Relaxed structures: Ti3CoNi2Si3

In Ti3CoNi2Si3, every Ni atom was replaced by Ir or Pt. Each began in the structure of Ti3CoNi2Si3, and the atoms and the lattice relaxed within its symmetry.

Ti3CoNi2Si3 (P3m1), relaxed in PBEsol (VASP):
{"group": "P3m1", "cell": {"a": 3.777, "c": 10.356}, "sites": [["Co", "1b", "1/3", "2/3", 0.321], ["Ni", "1a", 0, 0, 0.9911], ["Ni", "1c", "2/3", "1/3", 0.6889], ["Si", "1a", 0, 0, 0.7623], ["Si", "1b", "1/3", "2/3", 0.0761], ["Si", "1c", "2/3", "1/3", 0.911], ["Ti", "1a", 0, 0, 0.2342], ["Ti", "1b", "1/3", "2/3", 0.5957], ["Ti", "1c", "2/3", "1/3", 0.4198]]}

Ti3CoIr2Si3 (P3m1), unstable to distortion according to a learned potential, relaxed in PBEsol (VASP):
{"group": "P3m1", "cell": {"a": 4.054, "c": 9.984}, "sites": [["Co", "1b", "1/3", "2/3", 0.3254], ["Ir", "1a", 0, 0, 0.9918], ["Ir", "1c", "2/3", "1/3", 0.6812], ["Si", "1a", 0, 0, 0.7428], ["Si", "1b", "1/3", "2/3", 0.0874], ["Si", "1c", "2/3", "1/3", 0.9282], ["Ti", "1a", 0, 0, 0.2425], ["Ti", "1b", "1/3", "2/3", 0.5878], ["Ti", "1c", "2/3", "1/3", 0.4129]]}

Ti3CoPt2Si3 (P3m1), relaxed in PBEsol (VASP):
{"group": "P3m1", "cell": {"a": 3.968, "c": 10.571}, "sites": [["Co", "1b", "1/3", "2/3", 0.324], ["Pt", "1a", 0, 0, 0.9967], ["Pt", "1c", "2/3", "1/3", 0.6769], ["Si", "1a", 0, 0, 0.7578], ["Si", "1b", "1/3", "2/3", 0.0973], ["Si", "1c", "2/3", "1/3", 0.91], ["Ti", "1a", 0, 0, 0.2467], ["Ti", "1b", "1/3", "2/3", 0.5796], ["Ti", "1c", "2/3", "1/3", 0.4111]]}

Ti3CoIr2Si3 (P3m1), held on the lattice of Ti3CoNi2Si3, relaxed in r2SCAN (VASP):
{"group": "P3m1", "cell": {"a": 3.793, "c": 10.425}, "sites": [["Co", "1b", "1/3", "2/3", 0.3275], ["Ir", "1a", 0, 0, 0.9984], ["Ir", "1c", "2/3", "1/3", 0.6727], ["Si", "1a", 0, 0, 0.7686], ["Si", "1b", "1/3", "2/3", 0.097], ["Si", "1c", "2/3", "1/3", 0.9026], ["Ti", "1a", 0, 0, 0.2423], ["Ti", "1b", "1/3", "2/3", 0.5775], ["Ti", "1c", "2/3", "1/3", 0.4134]]}

Ti3CoIr2Si3 (P3m1), held on the lattice of Ti3CoNi2Si3, relaxed in PBEsol (VASP):
{"group": "P3m1", "cell": {"a": 3.778, "c": 10.354}, "sites": [["Co", "1b", "1/3", "2/3", 0.3268], ["Ir", "1a", 0, 0, 0.9984], ["Ir", "1c", "2/3", "1/3", 0.673], ["Si", "1a", 0, 0, 0.7665], ["Si", "1b", "1/3", "2/3", 0.0981], ["Si", "1c", "2/3", "1/3", 0.904], ["Ti", "1a", 0, 0, 0.2436], ["Ti", "1b", "1/3", "2/3", 0.5759], ["Ti", "1c", "2/3", "1/3", 0.4137]]}
